Triclinic NaSeO4 from first principles

This crystal was modelled from NaSO4 (P-1) by replacing S by Se.

Structure relaxed by HSE06 in the program VASP. Also run on that structure: r2SCAN+rVV10 (VASP). Relaxed separately: r2SCAN (VASP) and the machine-learned potential MACE-MPA-0.

Computing times, on virtual CPUs of a shared AMD EPYC server
Method | k-points | One run
HSE06 (VASP) | 3×2×2 | 6.3 min on 4 CPUs
r2SCAN (VASP) | 6×5×5 | 4.4 min on 4 CPUs
r2SCAN+rVV10 (VASP) | 6×5×5 | 5.9 min on 4 CPUs
MVS (VASP) | 6×5×5 | 3.1 min on 4 CPUs
DD-r2SCANH (VASP) | 3×3×3 | 3.9 min on 16 CPUs
HSE06+BSE (VASP) | 5×5×4 | 23 min on 16 CPUs
MACE-MPA-0 | n/a | under 1 s on 1 CPU
One run is the wall time to compute the 12-atom cell from scratch, at fixed geometry with those k-points, plus any analysis of its bands, orbitals and charges, which differs between methods. One run of DD-r2SCANH (VASP) leaves out the run for its permittivity. Semilocal runs correct the energies, forces and stresses of HSE06 (VASP) for a coarse k-mesh, and a single run's time leaves them out. The time of a method with +BSE in its name includes its semilocal bands and screening, but not the run whose gap it borrows.

Optical values are for the mean permittivity over polarisations, from direct transitions, broadened by 0.1 eV or more, and lack excitons, local fields and phonons. They have a k-mesh of their own (8×8×8), which can leave them a few per cent off. For HSE06 they come from its own bands, often on a coarser mesh. The onset of absorption is not the band gap. In tests on known crystals, it was typically 23% too low in PBEsol and 8% too low in r2SCAN, but 9% too high with the hybrid HSE06. In tests on transparent crystals, the index at 589 nm was typically 11% too high in PBEsol and 6% too high in r2SCAN, and 3 or 4% off with the hybrid HSE06. The HSE06 k-mesh is coarse, which can put its gap about 0.1 eV off.

The crystal is triclinic (P-1). Its primitive cell in extended XYZ format, in Å:
12
Lattice="5.1109 -0.0164 0.0288 -0.7886 5.8074 -0.0342 -1.4632 -1.5436 5.8998" pbc="T T T"
O -0.279 -0.852 5.338
O 3.138 5.1 0.556
O -0.085 1.192 3.525
O 2.945 3.055 2.369
O 0.923 3.472 0.63
O 1.936 0.775 5.264
O 0.581 4.684 3.375
O 2.278 -0.437 2.519
Na -0.403 1.516 1.189
Na 3.262 2.731 4.706
Se 0.669 0.137 4.486
Se 2.19 4.111 1.408

Na has 6 O at 2.38 to 2.62 Å; Se has 4 O at 1.61 to 1.80 Å.

Property | HSE06 | r2SCAN | MACE-MPA-0 | r2SCAN+rVV10
Band gap (eV) | 5.50 | 3.90 | n/a | 3.99
Formation energy (eV/atom) | −0.916 | −1.006 | −1.067 | n/a
Volume per atom (Å³) | 14.59 | 14.07 | 15.16 | n/a
Onset of strong absorption (10 per μm), in eV | 6.51 | 4.97 | n/a | n/a
Reflectance at 589 nm (%) | 5.5 | 7.5 | n/a | n/a
Refractive index at 589 nm | 1.61 | 1.76 | n/a | n/a

In HSE06 the gap is direct; the valence edge is mainly O p. The hybrid DD-r2SCANH in the program VASP disagrees on the band gap, giving 8.13 eV. Excitons were added by the Bethe-Salpeter equation (HSE06+BSE, in VASP), on PBEsol bands moved rigidly to the gap of HSE06. In tests, such excitons' binding energies lay up to 35% above those of published calculations. The ions are held still. In a polar crystal their screening weakens the real binding, at times severalfold if it is well under 1 eV. HSE06's gap is often 1 to 3 eV too narrow in a wide-gap crystal, and about 1 eV in a thin film, which puts the excitons too low by as much, and an index up to 15% too high. In HSE06+BSE, the lowest direct exciton's binding energy is 3.04 eV, the lowest bright exciton's energy is 4.15 eV and the onset of strong absorption is 4.43 eV. The binding energy counts from the smallest direct gap, and that exciton is dark or weak.

At 0 K, MACE-MPA-0 finds no imaginary vibration in a supercell of 24 atoms.